Relaxed structures: Ga2AlAsSb2

One point defect at a time was put into Ga2AlAsSb2: Ga vacancy (site 3 of 4); As-on-Sb antisite (site 1 of 4); Al interstitial. The perfect cell has 36 atoms. Its lattice was held, and the atoms relaxed.

Ga2AlAsSb2 (Cm), relaxed in PBE (GPAW):
{"group": "Cm", "cell": {"a": 15.918, "b": 4.283, "c": 10.2, "beta": 105.88}, "sites": [["Al", "2a", 0.2787, 0, 0.0516], ["Al", "2a", 0.3954, 0.5, 0.7676], ["As", "2a", 0.0145, 0, 0.65], ["As", "2a", 0.0684, 0, 0.2684], ["Ga", "2a", 0.0557, 0.5, 0.1275], ["Ga", "2a", 0.1032, 0.5, 0.719], ["Ga", "2a", 0.2162, 0, 0.4367], ["Ga", "2a", 0.4518, 0.5, 0.3955], ["Sb", "2a", 0.1768, 0.5, 0.9888], ["Sb", "2a", 0.2329, 0.5, 0.5959], ["Sb", "2a", 0.3498, 0, 0.3214], ["Sb", "2a", 0.4065, 0, 0.9277]]}

A neutral Ga vacancy (site 3 of 4) in Ga2AlAsSb2 (Cm), 36-atom cell, spin-polarized, relaxed in PBE (GPAW):
35
Lattice="-2.7986 0 9.809 -7.9592 -6.4246 -0.0065 7.9592 -6.4246 0.0065" pbc="T T T"
Al -3.689 -6.405 0.504
Al 4.27 -4.303 0.511
Al 4.287 -8.566 0.685
Ga 0.51 -10.649 1.281
Ga 0.51 -6.483 1.281
Ga 0.556 -2.142 1.27
As -7.617 -6.41 2.62
As 0.342 -4.298 2.627
As 0.413 -8.566 2.773
Sb -3.289 -10.748 3.15
Sb -3.289 -6.384 3.15
Sb -3.561 -2.142 3.397
Ga -1.863 -8.566 3.828
Ga 6.08 -6.521 3.873
Ga -1.879 -4.186 3.867
Ga -5.733 -6.33 4.281
Ga 2.226 -4.377 4.287
Sb 2.088 -6.706 5.694
Sb -5.872 -4.002 5.687
Sb -5.912 -8.566 5.823
As -1.604 -8.566 6.349
As -9.513 -6.415 6.369
As -1.554 -4.293 6.375
Ga -0.295 -10.666 7.007
Ga -0.296 -6.467 7.007
Ga -0.358 -2.142 7.054
Al -3.814 -8.566 7.516
Al 4.147 -6.473 7.5
Al -3.812 -4.235 7.493
Sb -4.117 -10.723 9.066
Sb -4.117 -6.409 9.066
Sb -4.103 -2.142 9.155
Sb -7.904 -8.566 9.698
Sb 0.041 -6.458 9.699
Sb -7.918 -4.25 9.693

A neutral As-on-Sb antisite (site 1 of 4) in Ga2AlAsSb2 (Cm), 36-atom cell, relaxed in PBE (GPAW):
36
Lattice="-2.7986 0 9.809 -7.9592 -6.4246 -0.0065 7.9592 -6.4246 0.0065" pbc="T T T"
Al 4.295 -8.572 0.524
Al -3.668 -6.425 0.507
Al 4.295 -4.277 0.524
Ga 0.53 -10.71 1.249
Ga 0.539 -6.425 1.239
Ga 0.53 -2.139 1.249
As 0.347 -8.553 2.647
As -7.622 -6.425 2.625
As 0.347 -4.297 2.647
Sb -3.309 -10.72 3.174
Sb -3.29 -6.425 3.153
Sb -3.309 -2.129 3.174
Ga -1.873 -8.57 3.883
Ga 6.097 -6.425 3.886
Ga -1.873 -4.279 3.883
Ga -5.738 -6.425 4.273
Ga 2.203 -8.479 4.356
Ga 2.203 -4.37 4.356
Sb -5.92 -8.579 5.848
As 2.041 -6.425 5.833
Sb -5.92 -4.27 5.848
As -1.553 -8.55 6.373
As -9.602 -6.425 6.371
As -1.553 -4.299 6.373
Ga -0.247 -6.425 7.004
Ga -0.384 -10.719 7.053
Ga -0.384 -2.13 7.053
Al 4.02 -6.425 7.446
Al -3.794 -8.556 7.521
Al -3.794 -4.293 7.521
Sb -4.096 -10.715 9.076
Sb -4.086 -6.425 9.1
Sb -4.096 -2.134 9.076
Sb -7.916 -8.566 9.694
Sb 0.07 -6.425 9.681
Sb -7.916 -4.283 9.694

A neutral Al interstitial in Ga2AlAsSb2 (Cm), 36-atom cell, relaxed in PBE (GPAW):
37
Lattice="-2.7986 0 9.809 -7.9592 -6.4246 -0.0065 7.9592 -6.4246 0.0065" pbc="T T T"
Al -3.719 -6.36 0.449
Al 4.254 -8.501 0.456
Al 4.244 -4.228 0.478
Ga 0.506 -10.597 1.24
Ga 0.503 -6.415 1.246
Ga 0.452 -2.073 1.243
As 0.301 -8.507 2.641
As -7.686 -6.319 2.607
As 0.278 -4.252 2.614
Sb -3.361 -10.622 3.115
Sb -3.387 -6.454 3.094
Sb -3.355 -2.078 3.099
Ga -2.031 -4.327 3.831
Ga -1.91 -8.525 3.873
Al 6 -6.312 3.875
Ga 2.179 -8.505 4.292
Ga -5.79 -6.364 4.297
Ga 2.183 -4.227 4.303
Ga -0.341 -2.123 4.3
Sb -5.941 -4.221 5.842
Sb -5.882 -8.505 5.93
Sb 2.015 -6.365 5.852
As -1.622 -4.247 6.342
As -1.598 -8.503 6.355
As -9.577 -6.332 6.351
Ga -0.411 -10.633 7.023
Ga -0.415 -6.369 7.02
Ga -0.432 -2.077 7.102
Al 4.12 -6.348 7.518
Al -3.839 -4.227 7.509
Al -3.753 -8.503 7.584
Sb -4.121 -10.653 9.103
Sb -4.116 -6.349 9.1
Sb -4.121 -2.076 9.065
Sb -7.972 -8.509 9.722
Sb 0.003 -6.366 9.668
Sb -7.952 -4.212 9.66
